Computed properties of La3MnSb (P4mm)

This crystal was built from La3FeSn (P4mm) by replacing Sn by Sb, then replacing Fe by Mn.

Method
The geometry is from r2SCAN (our DFT code, 500 eV cutoff) under symmetry constraints. Values from the hybrid HSE06 (our DFT code), PBEsol (our DFT code) and the machine-learned potential MACE-MPA-0 follow a separate relaxation.

Computing times, on virtual CPUs of a shared AMD EPYC server
Method | k-points | One run
r2SCAN (our DFT code) | 7×7×7 | 52 s on 1 CPU
r2SCAN (VASP) | 7×7×7 | not given
PBEsol (our DFT code) | 7×7×7 | 32 s on 1 CPU
SCAN (VASP) | 7×7×7 | not given
r2SCAN-L (VASP) | 7×7×7 | not given
HSE06 (our DFT code) | 6×6×6 | 68 s on 4 CPUs
HISS (our DFT code) | 6×6×6 | 75 s on 4 CPUs
MACE-MPA-0 | n/a | under 1 s on 1 CPU
PBEsol+DMFT (w2dynamics) | 8×6×6 | not given
One run is the wall time to compute the 5-atom cell from scratch, at fixed geometry with those k-points, plus any analysis of its bands, orbitals and charges, which differs between methods. DMFT's k-points and times are for primitive cells, which can have fewer atoms, and one run covers its bands and all the iterations of its loop.

A machine-learned potential finds that this structure, once disturbed, distorts and gains at least 11 meV per atom. The properties listed below are for a state with no moment on Mn. The formation energy's elemental references include antiferromagnetic fcc Mn. HSE06 tends to make a metal's bands too wide and its moments too large, so a GGA is often nearer to measurement. The density of states is a broadened average over interpolated bands, and can be 20% or more from the value at the Fermi level itself.

Properties
Property | Method and value
Formation energy (eV/atom) | r2SCAN gives −0.446, HSE06 gives −0.101, PBEsol gives −0.444, MACE-MPA-0 gives −0.349
Volume per atom (Å³) | r2SCAN gives 28.59, HSE06 gives 28.63, PBEsol gives 27.28, MACE-MPA-0 gives 28.60
Bulk modulus (GPa) | MACE-MPA-0 gives 35
Density of states at E_F (states/eV per atom) | r2SCAN gives 0.64, HSE06 gives 0.44, PBEsol gives 0.66
Highest phonon at Γ (cm⁻¹) | r2SCAN gives 244, HSE06 gives 315, PBEsol gives 228, MACE-MPA-0 gives 88

It has no band gap in r2SCAN. It has none in HSE06 or HISS either. Dynamical mean-field theory (PBEsol+DMFT in w2dynamics; U = 6 eV and J = 0.76 eV on Mn d; a static U of 2 eV on Sb p; no 4f states) describes the paramagnet at 600 K. Such results depend on U and J, and some true Mott insulators stay metals. The paramagnet is a Fermi liquid. It has a mass enhancement of 1.2 and no large unscreened d moment.

Stability
At 0 K, r2SCAN finds it unstable, with imaginary vibration at the zone centre (down to 112i cm⁻¹).

Structure
data_La3MnSb
_symmetry_space_group_name_H-M 'P4mm'
_symmetry_Int_Tables_number 99
_cell_length_a 5.234
_cell_length_b 5.234
_cell_length_c 5.218
_cell_angle_alpha 90
_cell_angle_beta 90
_cell_angle_gamma 90
loop_
_atom_site_label
_atom_site_fract_x
_atom_site_fract_y
_atom_site_fract_z
Mn1 0 0 0.4338
Sb1 0.5 0.5 0.9869
La1 0 0 0.0137
La2 0 0.5 0.4938